Relaxed structures: GeSb2STe3

In a sheet of GeSb2STe3, every Sb atom was replaced by As, In or Bi. Each began in the structure of GeSb2STe3, and the atoms and the in-plane lattice relaxed within its symmetry.

A sheet of GeSb2STe3, relaxed in LDA (GPAW):
7
Lattice="4.069 0 0 -2.0345 3.5239 0 0 0 23.566" pbc="T T F"
Te 0 0 6.633
Ge 0 2.349 8.07
Te 2.035 1.175 10.179
Sb 0 0 11.948
S 0 2.349 13.599
Sb 2.035 1.175 15.236
Te 0 0 16.977

A sheet of GeAs2STe3, unstable to distortion according to a learned potential, relaxed in LDA (GPAW):
7
Lattice="3.9013 0 0 -1.9507 3.3787 0 0 0 23.2146" pbc="T T F"
Te 0 0 6.558
Ge 0 2.252 8.069
Te 1.951 1.126 10.251
As 0 0 11.872
S 0 2.252 13.357
As 1.951 1.126 14.856
Te 0 0 16.448

A sheet of GeIn2STe3, unstable to distortion according to a learned potential, relaxed in LDA (GPAW):
7
Lattice="4.0056 0 0 -2.0028 3.4689 0 0 0 23.7917" pbc="T T F"
Te 0 0 6.881
Ge 0 2.313 8.354
Te 2.003 1.156 10.348
In 0 0 12.082
S 0 2.313 13.571
In 2.003 1.156 15.325
Te 0 0 16.877

A sheet of GeBi2STe3, relaxed in LDA (GPAW):
7
Lattice="4.1401 0 0 -2.0701 3.5854 0 0 0 24.3951" pbc="T T F"
Te 0 0 7.012
Ge 0 2.39 8.412
Te 2.07 1.195 10.484
Bi 0 0 12.303
S 0 2.39 14.036
Bi 2.07 1.195 15.762
Te 0 0 17.551

A sheet of GeAs2STe3, held on the lattice of GeSb2STe3, relaxed in LDA (GPAW):
7
Lattice="4.068 0 0 -2.034 3.523 0 0 0 23.566" pbc="T T F"
Te 0 0 6.948
Ge 0 2.349 8.398
Te 2.034 1.174 10.49
As 0 0 12.037
S 0 2.349 13.451
As 2.034 1.174 14.896
Te 0 0 16.422
